Relaxed structures: CoSn2

In CoSn2, one Co atom in 8 was replaced by Cu, Ru or Ir. All runs used one cell of 24 atoms, in which the atoms and the lattice relaxed.

Cu substituting for Co in CoSn2 (I4/mcm), 1 in 8, relaxed in r2SCAN:
{"group": "I422", "cell": {"a": 8.966, "c": 10.918}, "sites": [["Co", "2b", 0, 0, 0.5], ["Co", "4c", 0, 0.5, 0], ["Co", "4d", 0, 0.5, 0.25], ["Co", "4e", 0, 0, 0.238], ["Cu", "2a", 0, 0, 0], ["Sn", "16k", 0.0839, 0.2481, 0.3747], ["Sn", "16k", 0.084, 0.258, 0.8716]]}

Cu substituting for Co in CoSn2 (I4/mcm), 1 in 8, relaxed in PBEsol:
{"group": "I422", "cell": {"a": 8.918, "c": 10.858}, "sites": [["Co", "2b", 0, 0, 0.5], ["Co", "4c", 0, 0.5, 0], ["Co", "4d", 0, 0.5, 0.25], ["Co", "4e", 0, 0, 0.239], ["Cu", "2a", 0, 0, 0], ["Sn", "16k", 0.0842, 0.2482, 0.3746], ["Sn", "16k", 0.0844, 0.2574, 0.8722]]}

Cu substituting for Co in CoSn2 (I4/mcm), 1 in 8, relaxed in r2SCAN+rVV10:
{"group": "I422", "cell": {"a": 8.929, "c": 10.865}, "sites": [["Co", "2b", 0, 0, 0.5], ["Co", "4c", 0, 0.5, 0], ["Co", "4d", 0, 0.5, 0.25], ["Co", "4e", 0, 0, 0.2387], ["Cu", "2a", 0, 0, 0], ["Sn", "16k", 0.084, 0.2482, 0.3746], ["Sn", "16k", 0.0842, 0.2577, 0.8718]]}

Cu substituting for Co in CoSn2 (I4/mcm), 1 in 8, relaxed in HSE06:
{"group": "I422", "cell": {"a": 8.949, "c": 10.801}, "sites": [["Co", "2b", 0, 0, 0.5], ["Co", "4c", 0, 0.5, 0], ["Co", "4d", 0, 0.5, 0.25], ["Co", "4e", 0, 0, 0.2366], ["Cu", "2a", 0, 0, 0], ["Sn", "16k", 0.0836, 0.2476, 0.3748], ["Sn", "16k", 0.0837, 0.2587, 0.8709]]}

Cu substituting for Co in CoSn2 (I4/mcm), 1 in 8, relaxed in HISS:
{"group": "I422", "cell": {"a": 8.889, "c": 10.73}, "sites": [["Co", "2b", 0, 0, 0.5], ["Co", "4c", 0, 0.5, 0], ["Co", "4d", 0, 0.5, 0.25], ["Co", "4e", 0, 0, 0.2354], ["Cu", "2a", 0, 0, 0], ["Sn", "16k", 0.083, 0.2473, 0.3747], ["Sn", "16k", 0.0833, 0.2591, 0.8707]]}

Ru substituting for Co in CoSn2 (I4/mcm), 1 in 8, relaxed in r2SCAN:
{"group": "I422", "cell": {"a": 8.951, "c": 10.92}, "sites": [["Co", "2b", 0, 0, 0.5], ["Co", "4c", 0, 0.5, 0], ["Co", "4d", 0, 0.5, 0.25], ["Co", "4e", 0, 0, 0.2577], ["Ru", "2a", 0, 0, 0], ["Sn", "16k", 0.0831, 0.2516, 0.8731], ["Sn", "16k", 0.0842, 0.2502, 0.3757]]}

Ru substituting for Co in CoSn2 (I4/mcm), 1 in 8, relaxed in PBEsol:
{"group": "I422", "cell": {"a": 8.908, "c": 10.85}, "sites": [["Co", "2b", 0, 0, 0.5], ["Co", "4c", 0, 0.5, 0], ["Co", "4d", 0, 0.5, 0.25], ["Co", "4e", 0, 0, 0.2572], ["Ru", "2a", 0, 0, 0], ["Sn", "16k", 0.0837, 0.2517, 0.8731], ["Sn", "16k", 0.0847, 0.2502, 0.3757]]}

Ru substituting for Co in CoSn2 (I4/mcm), 1 in 8, relaxed in r2SCAN+rVV10:
{"group": "I422", "cell": {"a": 8.916, "c": 10.871}, "sites": [["Co", "2b", 0, 0, 0.5], ["Co", "4c", 0, 0.5, 0], ["Co", "4d", 0, 0.5, 0.25], ["Co", "4e", 0, 0, 0.2575], ["Ru", "2a", 0, 0, 0], ["Sn", "16k", 0.0833, 0.2517, 0.873], ["Sn", "16k", 0.0844, 0.2502, 0.3758]]}

Ru substituting for Co in CoSn2 (I4/mcm), 1 in 8, relaxed in HSE06:
{"group": "I422", "cell": {"a": 8.898, "c": 10.863}, "sites": [["Co", "2b", 0, 0, 0.5], ["Co", "4c", 0, 0.5, 0], ["Co", "4d", 0, 0.5, 0.25], ["Co", "4e", 0, 0, 0.2579], ["Ru", "2a", 0, 0, 0], ["Sn", "16k", 0.0824, 0.2516, 0.8732], ["Sn", "16k", 0.0831, 0.2502, 0.3756]]}

Ru substituting for Co in CoSn2 (I4/mcm), 1 in 8, relaxed in HISS:
{"group": "I422", "cell": {"a": 8.83, "c": 10.81}, "sites": [["Co", "2b", 0, 0, 0.5], ["Co", "4c", 0, 0.5, 0], ["Co", "4d", 0, 0.5, 0.25], ["Co", "4e", 0, 0, 0.2579], ["Ru", "2a", 0, 0, 0], ["Sn", "16k", 0.0817, 0.2519, 0.8731], ["Sn", "16k", 0.0825, 0.2502, 0.3757]]}

Ir substituting for Co in CoSn2 (I4/mcm), 1 in 8, relaxed in r2SCAN:
{"group": "I422", "cell": {"a": 8.956, "c": 10.929}, "sites": [["Co", "2b", 0, 0, 0.5], ["Co", "4c", 0, 0.5, 0], ["Co", "4d", 0, 0.5, 0.25], ["Co", "4e", 0, 0, 0.2551], ["Ir", "2a", 0, 0, 0], ["Sn", "16k", 0.0838, 0.2541, 0.8723], ["Sn", "16k", 0.085, 0.2496, 0.376]]}

Ir substituting for Co in CoSn2 (I4/mcm), 1 in 8, relaxed in PBEsol:
{"group": "I422", "cell": {"a": 8.912, "c": 10.87}, "sites": [["Co", "2b", 0, 0, 0.5], ["Co", "4c", 0, 0.5, 0], ["Co", "4d", 0, 0.5, 0.25], ["Co", "4e", 0, 0, 0.2547], ["Ir", "2a", 0, 0, 0], ["Sn", "16k", 0.0844, 0.2541, 0.8725], ["Sn", "16k", 0.0853, 0.2496, 0.3759]]}

Ir substituting for Co in CoSn2 (I4/mcm), 1 in 8, relaxed in r2SCAN+rVV10:
{"group": "I422", "cell": {"a": 8.922, "c": 10.879}, "sites": [["Co", "2b", 0, 0, 0.5], ["Co", "4c", 0, 0.5, 0], ["Co", "4d", 0, 0.5, 0.25], ["Co", "4e", 0, 0, 0.255], ["Ir", "2a", 0, 0, 0], ["Sn", "16k", 0.0839, 0.2541, 0.8723], ["Sn", "16k", 0.0852, 0.2496, 0.376]]}

Ir substituting for Co in CoSn2 (I4/mcm), 1 in 8, relaxed in HSE06:
{"group": "I422", "cell": {"a": 8.922, "c": 10.83}, "sites": [["Co", "2b", 0, 0, 0.5], ["Co", "4c", 0, 0.5, 0], ["Co", "4d", 0, 0.5, 0.25], ["Co", "4e", 0, 0, 0.2554], ["Ir", "2a", 0, 0, 0], ["Sn", "16k", 0.0832, 0.2543, 0.8726], ["Sn", "16k", 0.0841, 0.2495, 0.3759]]}

Ir substituting for Co in CoSn2 (I4/mcm), 1 in 8, relaxed in HISS:
{"group": "I422", "cell": {"a": 8.854, "c": 10.774}, "sites": [["Co", "2b", 0, 0, 0.5], ["Co", "4c", 0, 0.5, 0], ["Co", "4d", 0, 0.5, 0.25], ["Co", "4e", 0, 0, 0.2554], ["Ir", "2a", 0, 0, 0], ["Sn", "16k", 0.0827, 0.2546, 0.8725], ["Sn", "16k", 0.0836, 0.2495, 0.376]]}
